Relaxed structures: V6WGe

One point defect at a time was put into V6WGe: Ge-on-V antisite; Ge vacancy. The perfect cell has 32 atoms. Its lattice was held, and the atoms relaxed.

V6WGe (Pm-3), relaxed in r2SCAN+SOC:
{"group": "Pm-3", "cell": {"a": 4.785}, "sites": [["Ge", "1b", 0.5, 0.5, 0.5], ["V", "6f", 0, 0.5, 0.2469], ["W", "1a", 0, 0, 0]]}

A neutral Ge-on-V antisite in V6WGe (Pm-3), 32-atom cell, relaxed in r2SCAN:
{"group": "Imm2", "cell": {"a": 9.573, "b": 9.573, "c": 9.573}, "sites": [["Ge", "2a", 0, 0, 0.124], ["Ge", "4d", 0, 0.2501, 0.5022], ["Ge", "4d", 0, 0.2591, 0.9944], ["V", "2a", 0, 0, 0.3808], ["V", "2a", 0, 0, 0.629], ["V", "2a", 0, 0, 0.8645], ["V", "2b", 0, 0.5, 0.1262], ["V", "2b", 0, 0.5, 0.3753], ["V", "2b", 0, 0.5, 0.6283], ["V", "2b", 0, 0.5, 0.8727], ["V", "8e", 0.1263, 0.2508, 0.2527], ["V", "8e", 0.1274, 0.251, 0.7509], ["V", "8e", 0.2487, 0.377, 0.9996], ["V", "8e", 0.2495, 0.1252, 0.9995], ["W", "4c", 0.2469, 0, 0.2493], ["W", "4c", 0.2493, 0.5, 0.2484]]}

A neutral Ge-on-V antisite in V6WGe (Pm-3), 32-atom cell, relaxed in PBEsol:
{"group": "Imm2", "cell": {"a": 9.509, "b": 9.509, "c": 9.509}, "sites": [["Ge", "2a", 0, 0, 0.1238], ["Ge", "4d", 0, 0.2504, 0.5023], ["Ge", "4d", 0, 0.2585, 0.9944], ["V", "2a", 0, 0, 0.3812], ["V", "2a", 0, 0, 0.6287], ["V", "2a", 0, 0, 0.864], ["V", "2b", 0, 0.5, 0.1261], ["V", "2b", 0, 0.5, 0.375], ["V", "2b", 0, 0.5, 0.6283], ["V", "2b", 0, 0.5, 0.8732], ["V", "8e", 0.1257, 0.2508, 0.2528], ["V", "8e", 0.1272, 0.251, 0.7507], ["V", "8e", 0.2489, 0.3765, 0.9997], ["V", "8e", 0.2495, 0.1253, 0.9994], ["W", "4c", 0.2472, 0, 0.2495], ["W", "4c", 0.249, 0.5, 0.2485]]}

A neutral Ge-on-V antisite in V6WGe (Pm-3), 32-atom cell, relaxed in r2SCAN+SOC:
{"group": "Imm2", "cell": {"a": 9.571, "b": 9.571, "c": 9.571}, "sites": [["Ge", "2a", 0, 0, 0.1241], ["Ge", "4d", 0, 0.2501, 0.5022], ["Ge", "4d", 0, 0.2591, 0.9944], ["V", "2a", 0, 0, 0.3809], ["V", "2a", 0, 0, 0.6291], ["V", "2a", 0, 0, 0.8646], ["V", "2b", 0, 0.5, 0.1264], ["V", "2b", 0, 0.5, 0.3751], ["V", "2b", 0, 0.5, 0.6282], ["V", "2b", 0, 0.5, 0.8728], ["V", "8e", 0.1263, 0.2506, 0.2527], ["V", "8e", 0.1274, 0.251, 0.7509], ["V", "8e", 0.2488, 0.377, 0.9996], ["V", "8e", 0.2495, 0.1252, 0.9994], ["W", "4c", 0.247, 0, 0.2493], ["W", "4c", 0.2493, 0.5, 0.2483]]}

A neutral Ge vacancy in V6WGe (Pm-3), 32-atom cell, relaxed in r2SCAN:
{"group": "Im-3", "cell": {"a": 9.573}, "sites": [["Ge", "6b", 0, 0, 0.5], ["V", "24g", 0, 0.2509, 0.3726], ["V", "24g", 0, 0.2534, 0.1249], ["W", "8c", 0.25, 0.25, 0.25]]}

A neutral Ge vacancy in V6WGe (Pm-3), 32-atom cell, relaxed in PBEsol:
{"group": "Im-3", "cell": {"a": 9.509}, "sites": [["Ge", "6b", 0, 0, 0.5], ["V", "24g", 0, 0.2504, 0.3724], ["V", "24g", 0, 0.2523, 0.1245], ["W", "8c", 0.25, 0.25, 0.25]]}

A neutral Ge vacancy in V6WGe (Pm-3), 32-atom cell, relaxed in r2SCAN+SOC:
{"group": "Im-3", "cell": {"a": 9.571}, "sites": [["Ge", "6b", 0, 0, 0.5], ["V", "24g", 0, 0.2509, 0.3726], ["V", "24g", 0, 0.2534, 0.125], ["W", "8c", 0.25, 0.25, 0.25]]}
